Relaxed structures: SiC

The amount of Nb in SiC was varied, by putting it in place of one Si atom (site 2 of 4) in cells of 48 and 16 atoms. In each cell the atoms and the lattice relaxed.

Nb substituting for Si (site 2 of 4) in SiC (P63mc), 4.17% Nb, relaxed in r2SCAN (VASP):
{"group": "P31m", "cell": {"a": 5.357, "c": 20.265}, "sites": [["C", "1a", 0, 0, 0.1576], ["C", "1a", 0, 0, 0.5304], ["C", "1a", 0, 0, 0.7707], ["C", "2b", "1/3", "2/3", 0.1573], ["C", "2b", "1/3", "2/3", 0.5296], ["C", "2b", "1/3", "2/3", 0.7809], ["C", "3c", 0, 0.3331, 0.4058], ["C", "3c", 0, 0.3541, 0.91], ["C", "3c", 0, 0.6633, 0.6536], ["C", "3c", 0, 0.6665, 0.2819], ["C", "3c", 0, 0.6683, 0.0334], ["Nb", "1a", 0, 0, 0.8714], ["Si", "1a", 0, 0, 0.2509], ["Si", "1a", 0, 0, 0.6239], ["Si", "2b", "1/3", "2/3", 0.2507], ["Si", "2b", "1/3", "2/3", 0.6225], ["Si", "2b", "1/3", "2/3", 0.8761], ["Si", "3c", 0, 0.333, 0.4989], ["Si", "3c", 0, 0.336, 0.0027], ["Si", "3c", 0, 0.6612, 0.7471], ["Si", "3c", 0, 0.6666, 0.375], ["Si", "3c", 0, 0.6673, 0.1266]]}

Nb substituting for Si (site 2 of 4) in SiC (P63mc), 4.17% Nb, relaxed in PBEsol (GPAW):
{"group": "P31m", "cell": {"a": 5.365, "c": 20.294}, "sites": [["C", "1a", 0, 0, 0.229], ["C", "1a", 0, 0, 0.4694], ["C", "1a", 0, 0, 0.8425], ["C", "2b", "1/3", "2/3", 0.2191], ["C", "2b", "1/3", "2/3", 0.4703], ["C", "2b", "1/3", "2/3", 0.8428], ["C", "3c", 0, 0.3319, 0.9668], ["C", "3c", 0, 0.3335, 0.7181], ["C", "3c", 0, 0.3366, 0.3462], ["C", "3c", 0, 0.6485, 0.0903], ["C", "3c", 0, 0.6669, 0.5941], ["Nb", "1a", 0, 0, 0.1289], ["Si", "1a", 0, 0, 0.3758], ["Si", "1a", 0, 0, 0.7491], ["Si", "2b", "1/3", "2/3", 0.1243], ["Si", "2b", "1/3", "2/3", 0.3774], ["Si", "2b", "1/3", "2/3", 0.7493], ["Si", "3c", 0, 0.3328, 0.8735], ["Si", "3c", 0, 0.3335, 0.625], ["Si", "3c", 0, 0.3391, 0.2526], ["Si", "3c", 0, 0.6646, 0.9975], ["Si", "3c", 0, 0.6671, 0.5009]]}

Nb substituting for Si (site 2 of 4) in SiC (P63mc), 4.17% Nb, relaxed in TM (VASP):
{"group": "P31m", "cell": {"a": 5.341, "c": 20.211}, "sites": [["C", "1a", 0, 0, 0.2294], ["C", "1a", 0, 0, 0.4695], ["C", "1a", 0, 0, 0.8424], ["C", "2b", "1/3", "2/3", 0.2191], ["C", "2b", "1/3", "2/3", 0.4705], ["C", "2b", "1/3", "2/3", 0.8428], ["C", "3c", 0, 0.3316, 0.9666], ["C", "3c", 0, 0.3335, 0.7181], ["C", "3c", 0, 0.3367, 0.3464], ["C", "3c", 0, 0.6454, 0.09], ["C", "3c", 0, 0.667, 0.5941], ["Nb", "1a", 0, 0, 0.1284], ["Si", "1a", 0, 0, 0.3759], ["Si", "1a", 0, 0, 0.7491], ["Si", "2b", "1/3", "2/3", 0.1245], ["Si", "2b", "1/3", "2/3", 0.3775], ["Si", "2b", "1/3", "2/3", 0.7493], ["Si", "3c", 0, 0.3327, 0.8734], ["Si", "3c", 0, 0.3335, 0.625], ["Si", "3c", 0, 0.3391, 0.2528], ["Si", "3c", 0, 0.6642, 0.9973], ["Si", "3c", 0, 0.6672, 0.501]]}

Nb substituting for Si (site 2 of 4) in SiC (P63mc), 12.5% Nb, relaxed in r2SCAN (VASP):
16
Lattice="3.1059 0 0 -1.553 2.6898 0 0 0 20.6994" pbc="T T T"
C 0 0 1.659
Nb 0 1.793 2.631
C 0 1.793 4.801
Si 1.553 0.897 5.394
C 1.553 0.897 7.308
Si 0 1.793 7.916
C 0 1.793 9.812
Si 0 0 10.427
C 0 0 12.323
Si 1.553 0.897 12.938
C 1.553 0.897 14.833
Si 0 1.793 15.453
C 0 1.793 17.355
Si 1.553 0.897 17.967
C 1.553 0.897 19.864
Si 0 0 20.48

Nb substituting for Si (site 2 of 4) in SiC (P63mc), 12.5% Nb, relaxed in PBEsol (GPAW):
16
Lattice="3.1072 0 0 -1.5536 2.6909 0 0 0 20.7027" pbc="T T T"
C 0 0 1.68
Nb 0 1.794 2.638
C 0 1.794 4.784
Si 1.554 0.897 5.381
C 1.554 0.897 7.298
Si 0 1.794 7.906
C 0 1.794 9.807
Si 0 0 10.423
C 0 0 12.323
Si 1.554 0.897 12.939
C 1.554 0.897 14.838
Si 0 1.794 15.459
C 0 1.794 17.364
Si 1.554 0.897 17.978
C 1.554 0.897 19.878
Si 0 0 20.495

Nb substituting for Si (site 2 of 4) in SiC (P63mc), 12.5% Nb, relaxed in TM (VASP):
16
Lattice="3.095 0 0 -1.5475 2.6804 0 0 0 20.6522" pbc="T T T"
C 0 0 1.65
Nb 0 1.787 2.636
C 0 1.787 4.795
Si 1.548 0.893 5.386
C 1.548 0.893 7.295
Si 0 1.787 7.899
C 0 1.787 9.791
Si 0 0 10.404
C 0 0 12.295
Si 1.548 0.893 12.907
C 1.548 0.893 14.798
Si 0 1.787 15.416
C 0 1.787 17.312
Si 1.548 0.893 17.923
C 1.548 0.893 19.814
Si 0 0 20.427
